Relaxed structures: C2H3AuClN

In C2H3AuClN at 0.5 GPa, every Au atom was replaced by Ag or In. Each began in the structure of C2H3AuClN, and the atoms and the lattice relaxed at 0.5 GPa within its symmetry.

C2H3AuClN (P21/m), at 0.5 GPa, relaxed in HSE06+D3 (VASP):
{"group": "P2_1/m", "cell": {"a": 4.047, "b": 6.221, "c": 9.048, "beta": 92.32}, "sites": [["Au", "2e", 0.1471, 0.25, 0.5873], ["C", "2e", 0.3231, 0.25, 0.3931], ["C", "2e", 0.4406, 0.75, 0.865], ["Cl", "2e", 0.0616, 0.75, 0.184], ["H", "2e", 0.359, 0.25, 0.0509], ["H", "4f", 0.2898, 0.606, 0.8762], ["N", "2e", 0.4272, 0.25, 0.2764]]}

C2H3AgClN (P21/m), at 0.5 GPa, relaxed in r2SCAN+D3(BJ) (our DFT code):
{"group": "P2_1/m", "cell": {"a": 3.715, "b": 6.123, "c": 9.054, "beta": 96.72}, "sites": [["Ag", "2e", 0.2363, 0.25, 0.5995], ["C", "2e", 0.3845, 0.25, 0.3908], ["C", "2e", 0.4167, 0.75, 0.8712], ["Cl", "2e", 0.1236, 0.75, 0.1989], ["H", "2e", 0.3464, 0.25, 0.0455], ["H", "4f", 0.2555, 0.6037, 0.8834], ["N", "2e", 0.4718, 0.25, 0.2724]]}

C2H3AgClN (P21/m), at 0.5 GPa, relaxed in rVV10 (our DFT code):
{"group": "P2_1/m", "cell": {"a": 3.825, "b": 6.135, "c": 9.018, "beta": 97.74}, "sites": [["Ag", "2e", 0.2064, 0.25, 0.5915], ["C", "2e", 0.3799, 0.25, 0.3867], ["C", "2e", 0.4102, 0.75, 0.8741], ["Cl", "2e", 0.1136, 0.75, 0.1987], ["H", "2e", 0.361, 0.25, 0.0381], ["H", "4f", 0.2508, 0.6029, 0.8834], ["N", "2e", 0.4718, 0.25, 0.2688]]}

C2H3AgClN (P21/m), at 0.5 GPa, relaxed in HSE06+D3 (VASP):
{"group": "P2_1/m", "cell": {"a": 3.884, "b": 6.4, "c": 8.957, "beta": 97.98}, "sites": [["Ag", "2e", 0.2654, 0.25, 0.5996], ["C", "2e", 0.402, 0.75, 0.8753], ["C", "2e", 0.4029, 0.25, 0.3867], ["Cl", "2e", 0.0955, 0.75, 0.2063], ["H", "2e", 0.3717, 0.25, 0.0379], ["H", "4f", 0.2466, 0.6102, 0.8858], ["N", "2e", 0.4891, 0.25, 0.2684]]}

C2H3InClN (P21/m), at 0.5 GPa, relaxed in r2SCAN+D3(BJ) (our DFT code):
{"group": "P2_1/m", "cell": {"a": 4.616, "b": 5.407, "c": 9.506, "beta": 91.95}, "sites": [["C", "2e", 0.4395, 0.25, 0.1211], ["C", "2e", 0.468, 0.25, 0.3915], ["Cl", "2e", 0.0871, 0.25, 0.7985], ["H", "2e", 0.3453, 0.75, 0.9226], ["H", "4f", 0.32, 0.0853, 0.088], ["In", "2e", 0.0319, 0.25, 0.5373], ["N", "2e", 0.4652, 0.25, 0.269]]}

C2H3InClN (P21/m), at 0.5 GPa, relaxed in rVV10 (our DFT code):
{"group": "P2_1/m", "cell": {"a": 4.549, "b": 5.538, "c": 9.517, "beta": 91.43}, "sites": [["C", "2e", 0.4447, 0.25, 0.115], ["C", "2e", 0.4912, 0.25, 0.3867], ["Cl", "2e", 0.0446, 0.25, 0.805], ["H", "2e", 0.3387, 0.75, 0.9332], ["H", "4f", 0.3202, 0.0881, 0.0841], ["In", "2e", 0.0075, 0.25, 0.538], ["N", "2e", 0.4802, 0.25, 0.2634]]}

C2H3InClN (P21/m), at 0.5 GPa, relaxed in HSE06+D3 (VASP):
{"group": "P2_1/m", "cell": {"a": 5.038, "b": 5.315, "c": 9.701, "beta": 94.45}, "sites": [["C", "2e", 0.4028, 0.25, 0.128], ["C", "2e", 0.4218, 0.25, 0.3929], ["Cl", "2e", 0.1401, 0.25, 0.7925], ["H", "2e", 0.3985, 0.75, 0.9086], ["H", "4f", 0.294, 0.0824, 0.0919], ["In", "2e", 0.0493, 0.25, 0.5392], ["N", "2e", 0.4229, 0.25, 0.2734]]}
